Ta3NbV4Al4 (Pmm2)

Ta3NbV4Al4 was modelled from TaVAl (Imma) by replacing 25% of the Ta by Nb in an ordered pattern.

How was it computed?
Structure relaxed by r2SCAN in our DFT code. Also run on that structure: optB86b-vdW (VASP). Relaxed separately: PBEsol (our DFT code) and the machine-learned potential SevenNet-0.

Computing times, on virtual CPUs of a shared AMD EPYC server
Method | k-points | One run
r2SCAN (our DFT code) | 7×7×5 | 1.9 min on 1 CPU
PBEsol (our DFT code) | 7×7×5 | 65 s on 1 CPU
optB86b-vdW (VASP) | 7×7×5 | not given
r2SCAN+SOC (our DFT code) | 7×7×5 | 3 min on 2 CPUs
SevenNet-0 | n/a | under 1 s on 1 CPU
One run is the wall time to compute the 12-atom cell from scratch, at fixed geometry with those k-points, plus any analysis of its bands, orbitals and charges, which differs between methods.

The density of states is a broadened average over interpolated bands, and can be 20% or more from the value at the Fermi level itself.

Where are the atoms?
data_Ta3NbV4Al4
_symmetry_space_group_name_H-M 'Pmm2'
_symmetry_Int_Tables_number 25
_cell_length_a 4.959
_cell_length_b 5.095
_cell_length_c 7.324
_cell_angle_alpha 90
_cell_angle_beta 90
_cell_angle_gamma 90
loop_
_atom_site_label
_atom_site_fract_x
_atom_site_fract_y
_atom_site_fract_z
Al1 0 0.2497 0.9998
Al2 0.5 0.2499 0.5002
V1 0.2488 0 0.2508
V2 0.2496 0.5 0.7496
Nb1 0.5 0.5 0.1265
Ta1 0 0 0.6258
Ta2 0 0.5 0.3745
Ta3 0.5 0 0.8725

What is known of its stability?
At 0 K, r2SCAN finds no imaginary vibration at the zone centre.

What does the calculation predict?
Formation energy (eV/atom): r2SCAN gives −0.251, PBEsol gives −0.191, SevenNet-0 gives −0.236
Volume per atom (Å³): r2SCAN gives 15.42, PBEsol gives 15.15, SevenNet-0 gives 15.68
Bulk modulus (GPa): PBEsol gives 180, SevenNet-0 gives 155
Density of states within 0.4 eV of E_F (states/eV per atom): r2SCAN gives 0.78, PBEsol gives 0.85, optB86b-vdW gives 0.86
Shear modulus (GPa): PBEsol gives 98, SevenNet-0 gives 49
Debye temperature from elasticity (K): PBEsol gives 450, SevenNet-0 gives 325

It has no band gap in r2SCAN, and the states at the Fermi level are mainly V d and Ta d.